Relaxed structures: Nb2W4C3N3

In Nb2W4C3N3, every Nb atom was replaced by V or Ta. Each began in the structure of Nb2W4C3N3, and the atoms and the lattice relaxed within its symmetry.

Nb2W4C3N3 (P3m1), relaxed in PBEsol (our DFT code):
{"group": "P3m1", "cell": {"a": 2.912, "c": 17.064}, "sites": [["C", "1c", "2/3", "1/3", 0.327], ["C", "1c", "2/3", "1/3", 0.6619], ["C", "1c", "2/3", "1/3", 0.841], ["N", "1c", "2/3", "1/3", 0.0035], ["N", "1c", "2/3", "1/3", 0.1641], ["N", "1c", "2/3", "1/3", 0.502], ["Nb", "1a", 0, 0, 0.4153], ["Nb", "1a", 0, 0, 0.7508], ["W", "1a", 0, 0, 0.0837], ["W", "1a", 0, 0, 0.2486], ["W", "1a", 0, 0, 0.5833], ["W", "1a", 0, 0, 0.9187]]}

Nb2W4C3N3 (P3m1), relaxed in TM (VASP):
{"group": "P3m1", "cell": {"a": 2.921, "c": 17.18}, "sites": [["C", "1c", "2/3", "1/3", 0.3274], ["C", "1c", "2/3", "1/3", 0.6619], ["C", "1c", "2/3", "1/3", 0.8408], ["N", "1c", "2/3", "1/3", 0.0033], ["N", "1c", "2/3", "1/3", 0.1643], ["N", "1c", "2/3", "1/3", 0.5019], ["Nb", "1a", 0, 0, 0.4153], ["Nb", "1a", 0, 0, 0.7506], ["W", "1a", 0, 0, 0.0837], ["W", "1a", 0, 0, 0.2493], ["W", "1a", 0, 0, 0.5836], ["W", "1a", 0, 0, 0.9181]]}

Nb2W4C3N3 (P3m1), relaxed in r2SCAN+D3(BJ)-ATM+SOC (our DFT code):
{"group": "P3m1", "cell": {"a": 2.92, "c": 17.136}, "sites": [["C", "1c", "2/3", "1/3", 0.3266], ["C", "1c", "2/3", "1/3", 0.6613], ["C", "1c", "2/3", "1/3", 0.8418], ["N", "1c", "2/3", "1/3", 0.0037], ["N", "1c", "2/3", "1/3", 0.164], ["N", "1c", "2/3", "1/3", 0.5021], ["Nb", "1a", 0, 0, 0.4152], ["Nb", "1a", 0, 0, 0.7507], ["W", "1a", 0, 0, 0.0838], ["W", "1a", 0, 0, 0.2488], ["W", "1a", 0, 0, 0.5833], ["W", "1a", 0, 0, 0.9187]]}

Nb2W4C3N3 (P3m1), relaxed in HSE06 (our DFT code):
{"group": "P3m1", "cell": {"a": 2.912, "c": 17.071}, "sites": [["C", "1c", "2/3", "1/3", 0.3265], ["C", "1c", "2/3", "1/3", 0.6612], ["C", "1c", "2/3", "1/3", 0.8422], ["N", "1c", "2/3", "1/3", 0.0042], ["N", "1c", "2/3", "1/3", 0.1639], ["N", "1c", "2/3", "1/3", 0.5017], ["Nb", "1a", 0, 0, 0.4151], ["Nb", "1a", 0, 0, 0.7506], ["W", "1a", 0, 0, 0.0839], ["W", "1a", 0, 0, 0.2486], ["W", "1a", 0, 0, 0.583], ["W", "1a", 0, 0, 0.9191]]}

V2W4C3N3 (P3m1), relaxed in PBEsol (our DFT code):
{"group": "P3m1", "cell": {"a": 2.85, "c": 16.578}, "sites": [["C", "1c", "2/3", "1/3", 0.3378], ["C", "1c", "2/3", "1/3", 0.6662], ["C", "1c", "2/3", "1/3", 0.8301], ["N", "1c", "2/3", "1/3", 0.0001], ["N", "1c", "2/3", "1/3", 0.1674], ["N", "1c", "2/3", "1/3", 0.4986], ["V", "1a", 0, 0, 0.4187], ["V", "1a", 0, 0, 0.7473], ["W", "1a", 0, 0, 0.0836], ["W", "1a", 0, 0, 0.2555], ["W", "1a", 0, 0, 0.5834], ["W", "1a", 0, 0, 0.9114]]}

V2W4C3N3 (P3m1), relaxed in r2SCAN+D3(BJ)-ATM+SOC (our DFT code):
{"group": "P3m1", "cell": {"a": 2.857, "c": 16.636}, "sites": [["C", "1c", "2/3", "1/3", 0.3374], ["C", "1c", "2/3", "1/3", 0.6658], ["C", "1c", "2/3", "1/3", 0.8307], ["N", "1c", "2/3", "1/3", 0.0002], ["N", "1c", "2/3", "1/3", 0.1674], ["N", "1c", "2/3", "1/3", 0.4988], ["V", "1a", 0, 0, 0.4184], ["V", "1a", 0, 0, 0.7471], ["W", "1a", 0, 0, 0.0837], ["W", "1a", 0, 0, 0.2558], ["W", "1a", 0, 0, 0.5835], ["W", "1a", 0, 0, 0.9112]]}

Ta2W4C3N3 (P3m1), relaxed in PBEsol (our DFT code):
{"group": "P3m1", "cell": {"a": 2.91, "c": 17.071}, "sites": [["C", "1c", "2/3", "1/3", 0.3276], ["C", "1c", "2/3", "1/3", 0.662], ["C", "1c", "2/3", "1/3", 0.8407], ["N", "1c", "2/3", "1/3", 0.0035], ["N", "1c", "2/3", "1/3", 0.1642], ["N", "1c", "2/3", "1/3", 0.5014], ["Ta", "1a", 0, 0, 0.4151], ["Ta", "1a", 0, 0, 0.7509], ["W", "1a", 0, 0, 0.0838], ["W", "1a", 0, 0, 0.2487], ["W", "1a", 0, 0, 0.5833], ["W", "1a", 0, 0, 0.9189]]}

Ta2W4C3N3 (P3m1), relaxed in TM (VASP):
{"group": "P3m1", "cell": {"a": 2.919, "c": 17.184}, "sites": [["C", "1c", "2/3", "1/3", 0.3279], ["C", "1c", "2/3", "1/3", 0.6621], ["C", "1c", "2/3", "1/3", 0.8404], ["N", "1c", "2/3", "1/3", 0.0033], ["N", "1c", "2/3", "1/3", 0.1643], ["N", "1c", "2/3", "1/3", 0.5013], ["Ta", "1a", 0, 0, 0.4151], ["Ta", "1a", 0, 0, 0.7507], ["W", "1a", 0, 0, 0.0838], ["W", "1a", 0, 0, 0.2494], ["W", "1a", 0, 0, 0.5837], ["W", "1a", 0, 0, 0.9181]]}

Ta2W4C3N3 (P3m1), relaxed in r2SCAN+D3(BJ)-ATM+SOC (our DFT code):
{"group": "P3m1", "cell": {"a": 2.916, "c": 17.126}, "sites": [["C", "1c", "2/3", "1/3", 0.3275], ["C", "1c", "2/3", "1/3", 0.6617], ["C", "1c", "2/3", "1/3", 0.841], ["N", "1c", "2/3", "1/3", 0.0036], ["N", "1c", "2/3", "1/3", 0.1642], ["N", "1c", "2/3", "1/3", 0.5014], ["Ta", "1a", 0, 0, 0.4151], ["Ta", "1a", 0, 0, 0.7507], ["W", "1a", 0, 0, 0.0838], ["W", "1a", 0, 0, 0.249], ["W", "1a", 0, 0, 0.5834], ["W", "1a", 0, 0, 0.9186]]}

Ta2W4C3N3 (P3m1), relaxed in HSE06 (our DFT code):
{"group": "P3m1", "cell": {"a": 2.912, "c": 17.075}, "sites": [["C", "1c", "2/3", "1/3", 0.3269], ["C", "1c", "2/3", "1/3", 0.6614], ["C", "1c", "2/3", "1/3", 0.8418], ["N", "1c", "2/3", "1/3", 0.0042], ["N", "1c", "2/3", "1/3", 0.1638], ["N", "1c", "2/3", "1/3", 0.5014], ["Ta", "1a", 0, 0, 0.4149], ["Ta", "1a", 0, 0, 0.7509], ["W", "1a", 0, 0, 0.0839], ["W", "1a", 0, 0, 0.2485], ["W", "1a", 0, 0, 0.5832], ["W", "1a", 0, 0, 0.9192]]}

V2W4C3N3 (P3m1), held on the lattice of Nb2W4C3N3, relaxed in r2SCAN (our DFT code):
{"group": "P3m1", "cell": {"a": 2.926, "c": 17.161}, "sites": [["C", "1c", "2/3", "1/3", 0.3354], ["C", "1c", "2/3", "1/3", 0.6644], ["C", "1c", "2/3", "1/3", 0.833], ["N", "1c", "2/3", "1/3", 0.0018], ["N", "1c", "2/3", "1/3", 0.1664], ["N", "1c", "2/3", "1/3", 0.4997], ["V", "1a", 0, 0, 0.418], ["V", "1a", 0, 0, 0.7469], ["W", "1a", 0, 0, 0.0838], ["W", "1a", 0, 0, 0.2556], ["W", "1a", 0, 0, 0.5835], ["W", "1a", 0, 0, 0.9115]]}

V2W4C3N3 (P3m1), held on the lattice of Nb2W4C3N3, relaxed in PBEsol (our DFT code):
{"group": "P3m1", "cell": {"a": 2.912, "c": 17.064}, "sites": [["C", "1c", "2/3", "1/3", 0.3361], ["C", "1c", "2/3", "1/3", 0.665], ["C", "1c", "2/3", "1/3", 0.832], ["N", "1c", "2/3", "1/3", 0.0011], ["N", "1c", "2/3", "1/3", 0.1666], ["N", "1c", "2/3", "1/3", 0.4994], ["V", "1a", 0, 0, 0.4183], ["V", "1a", 0, 0, 0.7472], ["W", "1a", 0, 0, 0.0837], ["W", "1a", 0, 0, 0.2554], ["W", "1a", 0, 0, 0.5834], ["W", "1a", 0, 0, 0.9117]]}

V2W4C3N3 (P3m1), held on the lattice of Nb2W4C3N3, relaxed in r2SCAN+D3(BJ)-ATM+SOC (our DFT code):
{"group": "P3m1", "cell": {"a": 2.92, "c": 17.136}, "sites": [["C", "1c", "2/3", "1/3", 0.3358], ["C", "1c", "2/3", "1/3", 0.6645], ["C", "1c", "2/3", "1/3", 0.8327], ["N", "1c", "2/3", "1/3", 0.0013], ["N", "1c", "2/3", "1/3", 0.1667], ["N", "1c", "2/3", "1/3", 0.4997], ["V", "1a", 0, 0, 0.4181], ["V", "1a", 0, 0, 0.7469], ["W", "1a", 0, 0, 0.0837], ["W", "1a", 0, 0, 0.2556], ["W", "1a", 0, 0, 0.5835], ["W", "1a", 0, 0, 0.9114]]}
